Trigonal Co2Ta3Nb3S12 from first principles

This crystal was built from CoTa3S6 (P6322) by replacing 50% of the Ta by Nb in an ordered pattern.

How was it computed?
Structure relaxed by PBEsol in the program VASP. Also run on that structure: LAK (VASP). Relaxed separately: the machine-learned potential PET-OMat-S.

Computing times, on virtual CPUs of a shared server
Method | k-points | One run
PBEsol (VASP) | 7×7×3 | 2.7 min on 6 CPUs
LAK (VASP) | 7×7×3 | 4.6 min on 12 CPUs
PET-OMat-S | n/a | under 1 s on 1 CPU
One run is the wall time to compute the 20-atom cell from scratch, at fixed geometry with those k-points, plus any analysis of its bands, orbitals and charges, which differs between methods.

The density of states is a broadened average over interpolated bands, and can be 20% or more from the value at the Fermi level itself. The properties listed below are for a state with no moment on Co. The formation energy's elemental references include the S8 molecule. The k-mesh alone can make changes of about 3% in the density of states, so its trend here is hardly resolved.

Where are the atoms?
data_Co2Ta3Nb3S12
_symmetry_space_group_name_H-M 'P321'
_symmetry_Int_Tables_number 150
_cell_length_a 5.676
_cell_length_b 5.676
_cell_length_c 11.455
_cell_angle_alpha 90
_cell_angle_beta 90
_cell_angle_gamma 120
loop_
_atom_site_label
_atom_site_fract_x
_atom_site_fract_y
_atom_site_fract_z
S1 0.3325 0.3349 0.3627
S2 0.0023 0.3334 0.1373
Co1 0.3333 0.6667 0.2498
Nb1 0 0 0.5
Ta1 0 0 0
Nb2 0.6667 0.3333 0.004
Ta2 0.6667 0.3333 0.4963

What is known of its stability?
At 0 K, PET-OMat-S finds no imaginary vibration in a supercell of 80 atoms.

What does the calculation predict?
Property | PBEsol | PET-OMat-S | LAK
Formation energy (eV/atom) | −1.122 | −1.004 | n/a
Volume per atom (Å³) | 15.98 | 16.99 | n/a
Bulk modulus (GPa) | n/a | 80 | n/a
Density of states within 0.4 eV of E_F (states/eV per atom) | 0.49 | n/a | 0.31

It has no band gap in PBEsol.